Relaxed structures: AuCN

In AuCN, every Au atom was replaced by Cu or Ag. Each began in the structure of AuCN, and the atoms and the lattice relaxed within its symmetry.

AuCN (P6mm), relaxed in rVV10 (our DFT code):
{"group": "P6mm", "cell": {"a": 3.402, "c": 5.129}, "sites": [["Au", "1a", 0, 0, 0.0001], ["C", "1a", 0, 0, 0.3808], ["N", "1a", 0, 0, 0.6076]]}

AuCN (P6mm), relaxed in r2SCAN+D3(BJ) (our DFT code):
{"group": "P6mm", "cell": {"a": 3.351, "c": 5.07}, "sites": [["Au", "1a", 0, 0, 0.0001], ["C", "1a", 0, 0, 0.3803], ["N", "1a", 0, 0, 0.6081]]}

AuCN (P6mm), relaxed in optB86b-vdW (VASP):
{"group": "P6mm", "cell": {"a": 3.35, "c": 5.097}, "sites": [["Au", "1a", 0, 0, 0.9996], ["C", "1a", 0, 0, 0.3801], ["N", "1a", 0, 0, 0.6089]]}

AuCN (P6mm), relaxed in sX-LDA (VASP):
{"group": "P6mm", "cell": {"a": 3.411, "c": 5.056}, "sites": [["Au", "1a", 0, 0, 0.9994], ["C", "1a", 0, 0, 0.3814], ["N", "1a", 0, 0, 0.6077]]}

AuCN (P6mm), relaxed in optB88-vdW (CP2K):
{"group": "P6mm", "cell": {"a": 3.383, "c": 5.118}, "sites": [["Au", "1a", 0, 0, 0.9993], ["C", "1a", 0, 0, 0.381], ["N", "1a", 0, 0, 0.6082]]}

CuCN (P6mm), relaxed in HSE06+D3 (VASP):
{"group": "P6mm", "cell": {"a": 3.602, "c": 4.808}, "sites": [["C", "1a", 0, 0, 0.3762], ["Cu", "1a", 0, 0, 0.9954], ["N", "1a", 0, 0, 0.6169]]}

CuCN (P6mm), relaxed in rVV10 (our DFT code):
{"group": "P6mm", "cell": {"a": 3.349, "c": 4.818}, "sites": [["C", "1a", 0, 0, 0.3754], ["Cu", "1a", 0, 0, 0.9957], ["N", "1a", 0, 0, 0.6174]]}

CuCN (P6mm), relaxed in r2SCAN+D3(BJ) (our DFT code) (doubtful: it relaxed to a cell whose proportions differ from the given one's by over 8%):
{"group": "P6mm", "cell": {"a": 3.276, "c": 4.768}, "sites": [["C", "1a", 0, 0, 0.375], ["Cu", "1a", 0, 0, 0.9957], ["N", "1a", 0, 0, 0.6178]]}

CuCN (P6mm), relaxed in optB88-vdW (CP2K) (doubtful: it relaxed to a cell whose proportions differ from the given one's by over 8%):
{"group": "P6mm", "cell": {"a": 3.345, "c": 4.835}, "sites": [["C", "1a", 0, 0, 0.376], ["Cu", "1a", 0, 0, 0.9955], ["N", "1a", 0, 0, 0.617]]}

AgCN (P6mm), unstable to distortion according to a learned potential, relaxed in rVV10 (our DFT code) (doubtful: it relaxed to a cell whose proportions differ from the given one's by over 8%):
{"group": "P6mm", "cell": {"a": 3.404, "c": 5.238}, "sites": [["Ag", "1a", 0, 0, 0.9977], ["C", "1a", 0, 0, 0.3845], ["N", "1a", 0, 0, 0.6064]]}

AgCN (P6mm), unstable to distortion according to a learned potential, relaxed in r2SCAN+D3(BJ) (our DFT code) (doubtful: it relaxed to a cell whose proportions differ from the given one's by over 8%):
{"group": "P6mm", "cell": {"a": 3.351, "c": 5.189}, "sites": [["Ag", "1a", 0, 0, 0.9976], ["C", "1a", 0, 0, 0.3843], ["N", "1a", 0, 0, 0.6066]]}

AgCN (P6mm), unstable to distortion according to a learned potential, relaxed in optB86b-vdW (VASP) (doubtful: it relaxed to a cell whose proportions differ from the given one's by over 8%):
{"group": "P6mm", "cell": {"a": 3.381, "c": 5.198}, "sites": [["Ag", "1a", 0, 0, 0.9973], ["C", "1a", 0, 0, 0.3835], ["N", "1a", 0, 0, 0.6077]]}

AgCN (P6mm), unstable to distortion according to a learned potential, relaxed in sX-LDA (VASP):
{"group": "P6mm", "cell": {"a": 3.475, "c": 5.176}, "sites": [["Ag", "1a", 0, 0, 0.9968], ["C", "1a", 0, 0, 0.3852], ["N", "1a", 0, 0, 0.6065]]}

AgCN (P6mm), unstable to distortion according to a learned potential, relaxed in optB88-vdW (CP2K) (doubtful: it relaxed to a cell whose proportions differ from the given one's by over 8%):
{"group": "P6mm", "cell": {"a": 3.422, "c": 5.255}, "sites": [["Ag", "1a", 0, 0, 0.9972], ["C", "1a", 0, 0, 0.3851], ["N", "1a", 0, 0, 0.6062]]}

CuCN (P6mm), held on the lattice of AuCN, relaxed in HSE06+D3 (VASP):
{"group": "P6mm", "cell": {"a": 3.559, "c": 5.071}, "sites": [["C", "1a", 0, 0, 0.3813], ["Cu", "1a", 0, 0, 0.9957], ["N", "1a", 0, 0, 0.6115]]}

CuCN (P6mm), held on the lattice of AuCN, relaxed in rVV10 (our DFT code):
{"group": "P6mm", "cell": {"a": 3.402, "c": 5.129}, "sites": [["C", "1a", 0, 0, 0.3811], ["Cu", "1a", 0, 0, 0.9965], ["N", "1a", 0, 0, 0.6109]]}

CuCN (P6mm), held on the lattice of AuCN, relaxed in r2SCAN+D3(BJ) (our DFT code):
{"group": "P6mm", "cell": {"a": 3.352, "c": 5.07}, "sites": [["C", "1a", 0, 0, 0.3808], ["Cu", "1a", 0, 0, 0.9962], ["N", "1a", 0, 0, 0.6115]]}

CuCN (P6mm), held on the lattice of AuCN, relaxed in sX-LDA (VASP):
{"group": "P6mm", "cell": {"a": 3.411, "c": 5.056}, "sites": [["C", "1a", 0, 0, 0.3825], ["Cu", "1a", 0, 0, 0.9949], ["N", "1a", 0, 0, 0.6112]]}

CuCN (P6mm), held on the lattice of AuCN, relaxed in optB88-vdW (CP2K):
{"group": "P6mm", "cell": {"a": 3.383, "c": 5.119}, "sites": [["C", "1a", 0, 0, 0.3812], ["Cu", "1a", 0, 0, 0.9962], ["N", "1a", 0, 0, 0.6111]]}
